Relaxed structures: Nb4W3Mo4

Films of Nb4W3Mo4 with (110) faces were cut to different thicknesses. Each has the bulk's composition, and bare surfaces. Indices refer to the conventional cell of the ordered crystal (C2/m). The in-plane lattice was held at the bulk's, and all atoms relaxed.

Nb4W3Mo4 (C2/m), relaxed in PBEsol:
{"group": "C2/m", "cell": {"a": 28.622, "b": 4.498, "c": 2.759, "beta": 93.63}, "sites": [["Mo", "4i", 0.0917, 0, 0.7278], ["Mo", "4i", 0.2271, 0.5, 0.8206], ["Nb", "4i", 0.0461, 0.5, 0.3663], ["Nb", "4i", 0.1824, 0, 0.4592], ["W", "2a", 0, 0, 0], ["W", "4i", 0.1368, 0.5, 0.0825]]}

The (110) surface of Nb4W3Mo4 (C2/m), 4.4 Å film, relaxed in r2SCAN:
11
Lattice="2.7778 0.0006 0 -0.9101 14.551 0 0 0 17.0328" pbc="T T F"
Nb 1.123 0.996 6.748
W 0.06 3.494 7.232
Mo 1.873 5.962 7.496
Nb 0.886 8.643 7.586
Mo -0.046 11.364 8.05
W 1.868 13.848 8.516
Mo 1.913 1.78 8.983
Nb 0.981 4.501 9.447
Mo -0.006 7.182 9.537
W 1.808 9.649 9.801
Nb 0.744 12.148 10.284

The (110) surface of Nb4W3Mo4 (C2/m), 4.4 Å film, relaxed in PBEsol:
11
Lattice="2.7585 0.0001 0 -0.9065 14.4586 0 0 0 17.0328" pbc="T T F"
Nb 1.096 0.989 6.754
W 0.058 3.473 7.224
Mo 1.86 5.932 7.499
Nb 0.883 8.592 7.601
Mo -0.041 11.286 8.058
W 1.852 13.759 8.516
Mo 1.893 1.774 8.975
Nb 0.969 4.467 9.432
Mo -0.008 7.128 9.534
W 1.794 9.586 9.808
Nb 0.756 12.071 10.279

The (110) surface of Nb4W3Mo4 (C2/m), 8.9 Å film, relaxed in r2SCAN:
22
Lattice="2.7778 0.0006 0 -0.9101 14.551 0 0 0 21.4754" pbc="T T F"
Nb 1.019 1.029 6.645
W 0.011 3.547 7.042
Mo 1.865 6.058 7.398
Nb 0.948 8.662 7.658
Mo 0.026 11.271 8.132
W 1.854 13.811 8.488
Mo 1.861 1.878 8.949
Nb 0.937 4.461 9.368
Mo -0.009 7.052 9.691
W 1.887 9.618 10.046
Nb 0.923 12.195 10.499
Nb 0.944 0.244 10.976
W -0.019 2.822 11.43
Mo 1.876 5.387 11.784
Nb 0.93 7.978 12.107
Mo 0.007 10.561 12.527
W 1.88 13.18 12.987
Mo 1.841 1.169 13.343
Nb 0.919 3.777 13.818
Mo 0.002 6.381 14.077
W 1.856 8.893 14.433
Nb 0.848 11.411 14.83

The (110) surface of Nb4W3Mo4 (C2/m), 8.9 Å film, relaxed in PBEsol:
22
Lattice="2.7585 0.0001 0 -0.9065 14.4586 0 0 0 21.4754" pbc="T T F"
Nb 1.005 1.022 6.672
W 0.011 3.521 7.061
Mo 1.844 6.017 7.422
Nb 0.935 8.602 7.687
Mo 0.021 11.194 8.151
W 1.835 13.722 8.5
Mo 1.845 1.864 8.963
Nb 0.929 4.432 9.378
Mo -0.008 7.006 9.701
W 1.869 9.557 10.056
Nb 0.916 12.121 10.504
Nb 0.936 0.239 10.972
W -0.017 2.803 11.42
Mo 1.86 5.354 11.774
Nb 0.923 7.928 12.098
Mo 0.007 10.496 12.512
W 1.869 13.096 12.976
Mo 1.831 1.166 13.324
Nb 0.917 3.758 13.789
Mo 0.008 6.343 14.053
W 1.841 8.839 14.414
Nb 0.847 11.338 14.804

The (110) surface of Nb4W3Mo4 (C2/m), 13.3 Å film, relaxed in r2SCAN:
33
Lattice="2.7778 0.0006 0 -0.9101 14.551 0 0 0 25.9179" pbc="T T F"
Nb 1.026 1.034 6.612
W 0.01 3.551 7.018
Mo 1.866 6.075 7.376
Nb 0.936 8.653 7.648
Mo 0.028 11.253 8.124
W 1.873 13.801 8.465
Mo 1.87 1.879 8.913
Nb 0.94 4.474 9.339
Mo -0.009 7.066 9.686
W 1.896 9.618 10.066
Nb 0.939 12.189 10.49
Nb 0.945 0.243 10.934
W -0.017 2.819 11.377
Mo 1.873 5.394 11.759
Nb 0.924 7.977 12.128
Mo 0.007 10.551 12.533
W 1.867 13.144 12.959
Mo 1.86 1.185 13.385
Nb 0.944 3.759 13.79
Mo -0.006 6.342 14.159
W 1.884 8.917 14.541
Nb 0.922 11.492 14.984
Nb 0.018 14.098 15.428
W -0.029 2.118 15.852
Mo 1.876 4.669 16.232
Nb 0.928 7.261 16.579
Mo -0.003 9.856 17.005
W 1.862 12.486 17.453
Mo 1.839 0.483 17.794
Nb 0.931 3.082 18.269
Mo 0.001 5.66 18.542
W 1.858 8.185 18.9
Nb 0.842 10.702 19.306

The (110) surface of Nb4W3Mo4 (C2/m), 13.3 Å film, relaxed in PBEsol:
33
Lattice="2.7585 0.0001 0 -0.9065 14.4586 0 0 0 25.9179" pbc="T T F"
Nb 1.013 1.026 6.656
W 0.011 3.525 7.053
Mo 1.848 6.032 7.416
Nb 0.925 8.594 7.694
Mo 0.024 11.177 8.161
W 1.854 13.715 8.493
Mo 1.855 1.864 8.944
Nb 0.933 4.444 9.363
Mo -0.008 7.018 9.711
W 1.877 9.556 10.089
Nb 0.93 12.113 10.507
Nb 0.936 0.24 10.947
W -0.014 2.801 11.386
Mo 1.856 5.36 11.766
Nb 0.916 7.924 12.133
Mo 0.007 10.483 12.535
W 1.852 13.06 12.959
Mo 1.845 1.177 13.383
Nb 0.936 3.737 13.785
Mo -0.004 6.301 14.152
W 1.866 8.859 14.532
Nb 0.915 11.42 14.971
Nb 0.016 14.006 15.411
W -0.025 2.104 15.829
Mo 1.86 4.642 16.207
Nb 0.919 7.216 16.555
Mo -0.003 9.796 16.974
W 1.85 12.404 17.425
Mo 1.828 0.483 17.757
Nb 0.927 3.066 18.224
Mo 0.003 5.628 18.502
W 1.841 8.135 18.865
Nb 0.839 10.634 19.262
